Relaxed structures: InGaPSb

One point defect at a time was put into InGaPSb: P vacancy; Ga-on-In antisite; Ga-on-Sb antisite. The perfect cell has 32 atoms. Its lattice was held, and the atoms relaxed.

InGaPSb (I212121), relaxed in r2SCAN+rVV10:
{"group": "I2_12_12_1", "cell": {"a": 5.96, "b": 5.986, "c": 11.969}, "sites": [["Ga", "4b", 0.25, 0.4639, 0], ["In", "4a", 0.2143, 0, 0.75], ["P", "4c", 0, 0.25, 0.8858], ["Sb", "4c", 0, 0.25, 0.3839]]}

A neutral P vacancy in InGaPSb (I212121), 32-atom cell, relaxed in r2SCAN:
31
Lattice="6.0086 5.989 0 -6.0086 5.989 0 0 -5.989 12.0133" pbc="T T T"
In -1.5 2.815 0.018
In -4.509 6.168 0.018
Sb 0.053 4.499 1.648
P -2.968 7.442 1.64
P 2.968 7.531 1.64
Sb -0.053 10.473 1.648
Ga 1.697 2.882 3.009
Ga 4.312 6.101 3.009
Ga -4.345 2.986 3.06
Ga -1.663 5.997 3.06
P -3.004 4.492 4.379
Sb 0 1.497 4.473
Sb 0 7.486 4.546
In 4.165 3.42 5.883
In 1.844 5.563 5.883
In 1.491 -0.266 6.048
In -1.491 3.26 6.048
P -0.104 -1.531 7.595
Sb -3.011 1.51 7.599
Sb 3.011 1.485 7.599
P 0.104 4.526 7.595
Ga 1.223 -3.004 8.967
Ga -1.284 0.023 8.999
Ga 1.284 2.972 8.999
Ga -1.223 5.999 8.967
Sb 3.004 -1.497 10.331
P 0 -4.492 10.411
Sb -3.004 -1.497 10.383
P 0 1.497 10.394
In 1.529 0.205 11.993
In -1.529 2.79 11.993

A neutral P vacancy in InGaPSb (I212121), 32-atom cell, relaxed in PBEsol:
31
Lattice="5.9864 5.9652 0 -5.9864 5.9652 0 0 -5.9652 11.9413" pbc="T T T"
In -1.497 2.778 0.048
In -4.49 6.17 0.048
Sb 0.051 4.485 1.647
Sb -0.051 10.428 1.647
P -2.955 7.451 1.651
P 2.955 7.462 1.651
Ga 1.723 2.935 3.048
Ga -4.323 2.965 3.043
Ga -1.663 5.983 3.043
Ga 4.263 6.013 3.048
Sb 0 1.491 4.442
P -2.993 4.474 4.357
Sb 0 7.456 4.527
In 4.148 3.426 5.787
In 1.839 5.522 5.787
In 1.487 -0.259 6.018
In -1.487 3.241 6.018
P -0.122 -1.532 7.528
Sb -3.014 1.479 7.538
Sb 3.014 1.503 7.538
P 0.122 4.514 7.528
Ga 1.201 -3 8.894
Ga -1.284 0.013 8.945
Ga 1.284 2.97 8.945
Ga -1.201 5.983 8.894
Sb 2.993 -1.491 10.232
P 0 1.491 10.324
P 0 -4.474 10.358
Sb -2.993 -1.491 10.352
In 1.524 0.197 11.91
In -1.524 2.785 11.91

A neutral Ga-on-In antisite in InGaPSb (I212121), 32-atom cell, relaxed in r2SCAN:
32
Lattice="6.0086 5.989 0 -6.0086 5.989 0 0 -5.989 12.0133" pbc="T T T"
In -4.506 6.207 0
Ga 1.502 6.194 0
In -1.49 8.771 0.002
Sb 0.053 4.555 1.517
P 2.922 7.423 1.53
P -3 7.494 1.633
Sb -0.005 10.486 1.611
Ga -4.303 2.959 2.972
Ga 1.71 3.025 2.977
Ga -1.693 5.984 2.979
Ga 4.243 5.986 2.968
Sb -0.029 1.513 4.348
P -2.991 4.466 4.334
P 2.986 4.504 4.388
Sb 0.004 7.475 4.419
In 1.501 -0.207 5.947
In -1.502 3.204 6.007
In 4.506 3.216 6.007
In 1.504 5.782 6.066
P 0.018 -1.485 7.625
Sb 3 1.486 7.595
Sb -2.975 1.513 7.665
P -0.013 4.466 7.68
Ga 1.294 -2.964 9.036
Ga -1.239 -0.003 9.045
Ga 1.299 2.959 9.042
Ga -1.311 5.984 9.035
P -0.004 -4.484 10.38
Sb -2.999 -1.492 10.403
Sb 2.951 -1.434 10.496
P 0.082 1.434 10.483
In -1.514 -3.207 12.012

A neutral Ga-on-In antisite in InGaPSb (I212121), 32-atom cell, relaxed in PBEsol:
32
Lattice="5.9864 5.9652 0 -5.9864 5.9652 0 0 -5.9652 11.9413" pbc="T T T"
In -1.509 2.769 -0.001
In -4.49 6.186 0
Ga 1.497 6.174 0
In -1.484 8.734 0.001
Sb 0.052 4.537 1.509
P 2.912 7.394 1.52
P -2.988 7.464 1.621
Sb -0.005 10.446 1.604
Ga -4.284 2.946 2.955
Ga 1.706 3.013 2.959
Ga -1.69 5.959 2.961
Ga 4.223 5.963 2.951
Sb -0.03 1.506 4.319
P -2.979 4.447 4.31
P 2.973 4.487 4.366
Sb 0.004 7.445 4.392
In 1.496 -0.208 5.909
In -1.497 3.192 5.971
In 4.49 3.207 5.971
In 1.497 5.757 6.032
Sb 2.99 1.48 7.549
P 0.02 -1.478 7.575
Sb -2.963 1.506 7.622
P -0.014 4.447 7.631
Ga 1.287 -2.952 8.982
Ga -1.229 -0.002 8.991
Ga 1.291 2.946 8.986
Ga -1.304 5.959 8.98
P -0.005 -4.466 10.32
Sb -2.988 -1.485 10.337
Sb 2.941 -1.429 10.433
P 0.082 1.429 10.421

A neutral Ga-on-Sb antisite in InGaPSb (I212121), 32-atom cell, relaxed in r2SCAN:
32
Lattice="6.0086 5.989 0 -6.0086 5.989 0 0 -5.989 12.0133" pbc="T T T"
In -1.507 2.779 0.011
In -4.501 6.205 0.011
In 1.5 6.19 0.016
In -1.5 8.782 0.016
Sb 0.017 4.453 1.65
Sb -0.017 10.52 1.65
P -3.011 7.502 1.657
P 3.011 7.47 1.657
Ga -4.302 2.992 2.981
Ga -1.706 5.991 2.981
Ga 1.696 2.931 3.133
Ga 4.313 6.053 3.133
Ga 0 1.497 4.305
P -3.004 4.492 4.342
P 3.004 4.492 4.4
Sb 0 7.486 4.405
In 1.448 -0.153 5.903
In -1.448 3.147 5.903
In 4.511 3.212 6.018
In 1.498 5.772 6.018
P 0.021 -1.473 7.615
Sb -2.982 1.505 7.589
Sb 2.982 1.489 7.589
P -0.021 4.467 7.615
Ga 1.293 -2.989 8.998
Ga -1.282 0 9.002
Ga 1.282 2.994 9.002
Ga -1.293 5.984 8.998
P 0 -4.492 10.381
Sb -3.004 -1.497 10.407
Sb 3.004 -1.497 10.41
P 0 1.497 10.391

A neutral Ga-on-Sb antisite in InGaPSb (I212121), 32-atom cell, relaxed in PBEsol:
32
Lattice="5.9864 5.9652 0 -5.9864 5.9652 0 0 -5.9652 11.9413" pbc="T T T"
In -1.503 2.766 0.013
In -4.484 6.182 0.013
In 1.491 6.168 0.014
In -1.491 8.745 0.014
Sb 0.02 4.433 1.646
P 2.997 7.44 1.644
P -2.997 7.473 1.644
Sb -0.02 10.48 1.646
Ga -4.284 2.983 2.965
Ga -1.703 5.965 2.965
Ga 1.696 2.915 3.111
Ga 4.291 6.033 3.111
Ga 0 1.491 4.278
P -2.993 4.474 4.323
P 2.993 4.474 4.378
Sb 0 7.456 4.377
In 1.44 -0.145 5.864
In -1.44 3.127 5.864
In 4.497 3.203 5.984
In 1.489 5.745 5.984
Sb -2.975 1.501 7.545
Sb 2.975 1.482 7.545
P 0.026 -1.462 7.565
P -0.026 4.445 7.565
Ga 1.284 -2.977 8.945
Ga -1.276 0 8.945
Ga 1.276 2.982 8.945
Ga -1.283 5.96 8.945
P 0 -4.474 10.325
Sb -2.993 -1.491 10.343
Sb 2.993 -1.491 10.346
P 0 1.491 10.328

A neutral Ga-on-Sb antisite in InGaPSb (I212121), 32-atom cell, relaxed in r2SCAN+rVV10:
32
Lattice="5.9857 5.9595 0 -5.9857 5.9595 0 0 -5.9595 11.9689" pbc="T T T"
In -1.501 2.762 0.011
In -4.484 6.177 0.011
In 1.493 6.16 0.017
In -1.493 8.738 0.017
Sb 0.018 4.428 1.646
Sb -0.018 10.471 1.646
P 3 7.432 1.653
P -3 7.467 1.653
Ga -4.286 2.978 2.969
Ga -1.7 5.961 2.969
Ga 1.69 2.914 3.125
Ga 4.296 6.025 3.125
Ga 0 1.49 4.288
P -2.993 4.47 4.326
P 2.993 4.47 4.383
Sb 0 7.449 4.388
In 1.439 -0.151 5.877
In -1.439 3.131 5.877
In 4.494 3.198 5.997
In 1.492 5.741 5.997
P 0.023 -1.464 7.587
Sb -2.969 1.499 7.56
Sb 2.969 1.481 7.56
P -0.023 4.444 7.587
Ga 1.289 -2.974 8.963
Ga -1.277 0.001 8.969
Ga 1.277 2.979 8.969
Ga -1.289 5.954 8.963
P 0 -4.47 10.339
Sb -2.993 -1.49 10.369
Sb 2.993 -1.49 10.371
P 0 1.49 10.353
